Cu2Al2SeSTe2 (C2)

This crystal was built from CuAlSTe (I212121) by replacing 50% of the S by Se in an ordered pattern.

Structure relaxed by r2SCAN in our DFT code. Also run on that structure: the hybrid HSE06 (our DFT code). Relaxed separately: PBEsol (VASP).

Computing times, on virtual CPUs of a shared AMD EPYC server
Method | k-points | One run
r2SCAN (our DFT code) | 6×6×6 | 2.3 min on 1 CPU
PBEsol (VASP) | 6×6×6 | not given
SCAN (VASP) | 6×6×6 | not given
HSE06 (our DFT code) | 4×4×4 | 57 s on 2 CPUs
DD-r2SCANH (our DFT code) | 4×4×4 | 89 s on 2 CPUs
One run is the wall time to compute the 8-atom cell from scratch, at fixed geometry with those k-points, plus any analysis of its bands, orbitals and charges, which differs between methods. One run of DD-r2SCANH (our DFT code) leaves out the run for its permittivity.

Spin-orbit coupling is left out of the properties listed below, though the crystal holds Te. The formation energy's elemental references include the S8 molecule.

The crystal is monoclinic (C2). Its primitive cell in fractional coordinates:
a, b, c = 6.967, 6.994, 6.967 Å; α, β, γ = 131.3°, 131.15°, 71.38°
Al 0.3729 0.6193 0.766
Al 0.1467 0.8807 0.2536
Se 0.0083 0.25 0.2583
S 0.4895 0.75 0.2395
Cu 0.845 0.0909 0.7204
Cu 0.6295 0.4091 0.2541
Te 0.7541 0.4892 0.7432
Te 0.254 0.0108 0.765

Al has 1 S at 2.31, 1 Se at 2.44 and 2 Te at 2.59 to 2.60 Å; Cu has 1 S at 2.31, 1 Se at 2.50 and 2 Te at 2.56 to 2.57 Å.

At 0 K, r2SCAN finds no imaginary vibration at the zone centre.

Band gap (eV): r2SCAN gives 1.18, HSE06 gives 1.80, PBEsol gives 0.72
Formation energy (eV/atom): r2SCAN gives −0.603, PBEsol gives −0.465
Volume per atom (Å³): r2SCAN gives 23.51, PBEsol gives 23.09
Harmonic-mean electron mass (m_e): r2SCAN gives 0.211, PBEsol gives 0.152
Harmonic-mean hole mass (m_e): r2SCAN gives 0.40, PBEsol gives 0.30

In r2SCAN the gap is direct; the valence edge is mainly Cu d and Te p. VdW-DF2 in the program VASP disagrees on the volume per atom, giving 26.21 Å³.